Relaxed structures: InPb

In InPb, every In atom was replaced by Mg or Tl. Each began in the structure of InPb, and the atoms and the lattice relaxed within its symmetry.

InPb (R-3m), relaxed in PBE:
{"group": "R-3m", "cell": {"a": 3.502, "c": 16.941}, "sites": [["In", "3a", 0, 0, 0], ["Pb", "3b", 0, 0, 0.5]]}

MgPb (R-3m), relaxed in PBE:
{"group": "R-3m", "cell": {"a": 3.563, "c": 14.698}, "sites": [["Mg", "3a", 0, 0, 0], ["Pb", "3b", 0, 0, 0.5]]}

TlPb (R-3m), relaxed in PBE:
{"group": "R-3m", "cell": {"a": 3.553, "c": 17.296}, "sites": [["Pb", "3b", 0, 0, 0.5], ["Tl", "3a", 0, 0, 0]]}

MgPb (R-3m), held on the lattice of InPb, relaxed in PBE:
{"group": "R-3m", "cell": {"a": 3.502, "c": 16.941}, "sites": [["Mg", "3a", 0, 0, 0], ["Pb", "3b", 0, 0, 0.5]]}
